Relaxed structures: Hf2ZrAl

In Hf2ZrAl, a fraction x of the Al atoms was replaced by Ga. Every composition used one cell of 16 atoms with 4 of these sites, and the atoms and the lattice relaxed.

Hf8Zr4Al3Ga (Fmm2), relaxed in LDA (VASP):
{"group": "Fmm2", "cell": {"a": 9.85, "b": 12.192, "c": 10.448}, "sites": [["Al", "4a", 0, 0, 0.8694], ["Al", "8c", 0, 0.2469, 0.8704], ["Ga", "4a", 0, 0, 0.3713], ["Hf", "8b", 0.25, 0.25, 0.0459], ["Hf", "8d", 0.2498, 0, 0.5446], ["Hf", "16e", 0.2482, 0.1246, 0.3016], ["Zr", "8c", 0, 0.1241, 0.1175], ["Zr", "8c", 0, 0.1252, 0.6147]]}

Hf4Zr2AlGa (Pmm2), relaxed in r2SCAN (VASP):
{"group": "Pmm2", "cell": {"a": 4.965, "b": 6.293, "c": 5.3}, "sites": [["Al", "1b", 0, 0.5, 0.5088], ["Ga", "1a", 0, 0, 0.509], ["Hf", "1c", 0.5, 0, 0.1615], ["Hf", "1d", 0.5, 0.5, 0.1577], ["Hf", "2h", 0.5, 0.2489, 0.6435], ["Zr", "2g", 0, 0.249, 0.0213]]}

Hf4Zr2AlGa (Pmm2), relaxed in LDA (VASP):
{"group": "Pmm2", "cell": {"a": 4.919, "b": 6.088, "c": 5.209}, "sites": [["Al", "1b", 0, 0.5, 0.5091], ["Ga", "1a", 0, 0, 0.5096], ["Hf", "1c", 0.5, 0, 0.1616], ["Hf", "1d", 0.5, 0.5, 0.1566], ["Hf", "2h", 0.5, 0.2487, 0.6462], ["Zr", "2g", 0, 0.2487, 0.0187]]}

Hf8Zr4AlGa3 (Fmm2), unstable to distortion according to a learned potential, relaxed in LDA (VASP):
{"group": "Fmm2", "cell": {"a": 9.818, "b": 12.187, "c": 10.381}, "sites": [["Al", "4a", 0, 0, 0.1186], ["Ga", "4a", 0, 0, 0.6212], ["Ga", "8c", 0, 0.2458, 0.1198], ["Hf", "8b", 0.25, 0.25, 0.2953], ["Hf", "8d", 0.2494, 0, 0.7966], ["Hf", "16e", 0.2477, 0.1253, 0.5527], ["Zr", "8c", 0, 0.1244, 0.3663], ["Zr", "8c", 0, 0.1265, 0.8633]]}

Hf2ZrGa (Pmm2), relaxed in r2SCAN (VASP):
{"group": "Pmm2", "cell": {"a": 3.145, "b": 4.962, "c": 5.265}, "sites": [["Ga", "1c", 0.5, 0, 0.4896], ["Hf", "1b", 0, 0.5, 0.359], ["Hf", "1d", 0.5, 0.5, 0.8429], ["Zr", "1a", 0, 0, 0.9752]]}

Hf2ZrGa (Pmm2), relaxed in LDA (VASP):
{"group": "Pmm2", "cell": {"a": 3.046, "b": 4.9, "c": 5.175}, "sites": [["Ga", "1c", 0.5, 0, 0.4895], ["Hf", "1b", 0, 0.5, 0.3562], ["Hf", "1d", 0.5, 0.5, 0.8423], ["Zr", "1a", 0, 0, 0.9786]]}
